Relaxed structures: NaLiNbO2

In NaLiNbO2, every O atom was replaced by S or Se. Each began in the structure of NaLiNbO2, and the atoms and the lattice relaxed within its symmetry.

NaLiNbO2 (P3m1), unstable to distortion according to a learned potential, relaxed in PBE+D3(BJ) (VASP):
{"group": "P3m1", "cell": {"a": 2.904, "c": 8.386}, "sites": [["Li", "1a", 0, 0, 0.7997], ["Na", "1c", "2/3", "1/3", 0.1599], ["Nb", "1b", "1/3", "2/3", 0.5106], ["O", "1a", 0, 0, 0.3462], ["O", "1c", "2/3", "1/3", 0.6837]]}

NaLiNbS2 (P3m1), unstable to distortion according to a learned potential, relaxed in PBE+D3(BJ) (VASP):
{"group": "P3m1", "cell": {"a": 3.4, "c": 9.256}, "sites": [["Li", "1a", 0, 0, 0.8247], ["Na", "1c", "2/3", "1/3", 0.1314], ["Nb", "1b", "1/3", "2/3", 0.513], ["S", "1a", 0, 0, 0.3458], ["S", "1c", "2/3", "1/3", 0.6851]]}
